Ru2Cu3Al5 (P4/mmm)

Ru2Cu3Al5 was derived from Pt2Cu3Al5 (P4/mmm; itself made from AlCu by substitution) by replacing Pt by Ru.

The geometry is from PBE (420 eV cutoff) under symmetry constraints. Values from the machine-learned potential SevenNet-l3i5 and r2SCAN follow a separate relaxation.

Computing times, on virtual CPUs of a shared Intel Xeon (Granite Rapids) server
Method | k-points | One run
PBE | 9×9×2 | 44 s on 1 CPU
r2SCAN | 9×9×2 | 27 s on 1 CPU
SevenNet-l3i5 | n/a | under 1 s on 1 CPU
One run is the wall time to compute the 10-atom cell from scratch, at fixed geometry with those k-points, plus any analysis of its bands, orbitals and charges, which differs between methods.

The density of states is a broadened average over interpolated bands, and can be 20% or more from the value at the Fermi level itself. A review of the runs doubts the density of states, as the k-mesh, or the interpolation on it, may be too coarse.

Property | Method and value
Formation energy (eV/atom) | PBE gives −0.422, SevenNet-l3i5 gives −0.468, r2SCAN gives −0.469
Volume per atom (Å³) | PBE gives 13.48, SevenNet-l3i5 gives 13.38, r2SCAN gives 13.11
Bulk modulus (GPa) | SevenNet-l3i5 gives 142
Density of states at E_F (states/eV per atom) | PBE gives 0.25, r2SCAN gives 0.22
Highest phonon at Γ (cm⁻¹) | PBE gives 381, SevenNet-l3i5 gives 410

It has no band gap in PBE.

At 0 K, PBE finds no imaginary vibration at the zone centre, though SevenNet-l3i5 finds it unstable, with imaginary vibration in a supercell of 40 atoms (down to 59i cm⁻¹).

The crystal is tetragonal (P4/mmm). Its primitive cell in JSON:
{"lattice_angstrom": [[-3.0712, 0.0, 0.0], [0.0, -3.0712, 0.0], [0.0, 0.0, 14.2948]], "species": ["Al", "Al", "Al", "Al", "Al", "Cu", "Cu", "Cu", "Ru", "Ru"], "fractional": [[0.0, 0.0, 0.8037], [0.0, 0.0, 0.0], [0.0, 0.0, 0.1963], [0.0, 0.0, 0.4014], [0.0, 0.0, 0.5986], [0.5, 0.5, 0.3036], [0.5, 0.5, 0.5], [0.5, 0.5, 0.6964], [0.5, 0.5, 0.8944], [0.5, 0.5, 0.1056]]}